Tetragonal Cs4KCuO2S from first principles

This crystal was derived from Cs4KCuO2Se (P4/mmm) by replacing Se by S.

Structure relaxed by r2SCAN in our DFT code. Also run on that structure: the hybrid HSE06 (VASP). Relaxed separately: PBEsol (our DFT code) and the machine-learned potential MACE-MPA-0+D3(BJ).

Computing times, on virtual CPUs of a shared AMD EPYC server
Method | k-points | One run
r2SCAN (our DFT code) | 5×5×3 | 43 s on 1 CPU
PBEsol (our DFT code) | 5×5×3 | 28 s on 1 CPU
MS0 (VASP) | 5×5×3 | not given
r2SCANh (VASP) | 3×3×2 | not given
HSE06 (VASP) | 3×3×2 | not given
MACE-MPA-0+D3(BJ) | n/a | under 1 s on 1 CPU
One run is the wall time to compute the 9-atom cell from scratch, at fixed geometry with those k-points, plus any analysis of its bands, orbitals and charges, which differs between methods.

A machine-learned potential finds that this structure, once disturbed, distorts and gains at least 6 meV per atom. The formation energy's elemental references include the S8 molecule.

{"space_group": "P4/mmm (No. 123)", "abc_angstrom": [5.894, 5.894, 8.705], "angles": [90, 90, 90], "sites": [["O", "2g", 0, 0, 0.2947], ["K", "1a", 0, 0, 0], ["Cu", "1b", 0, 0, 0.5], ["S", "1c", 0.5, 0.5, 0], ["Cs", "4i", 0, 0.5, 0.2526]]}

Cs has 2 O at 2.97 and 2 S at 3.68 Å.

Property | r2SCAN | HSE06 | PBEsol | MACE-MPA-0+D3(BJ)
Band gap (eV) | 1.17 | 2.17 | 0.89 | n/a
Formation energy (eV/atom) | −1.163 | n/a | −1.045 | −1.097
Volume per atom (Å³) | 33.60 | n/a | 32.45 | 33.36
Bulk modulus (GPa) | n/a | n/a | 23 | 24
Harmonic-mean electron mass (m_e) | 0.576 | n/a | 0.509 | n/a
Shear modulus (GPa) | n/a | n/a | 8 | 9
Debye temperature from elasticity (K) | n/a | n/a | 151 | 161
Highest TO phonon at Γ (cm⁻¹) | 625 | n/a | 624 | 623

In r2SCAN the gap is nearly direct; the valence edge is mainly O p and Cu d.

At 0 K, r2SCAN finds a vibration that is very soft or unstable.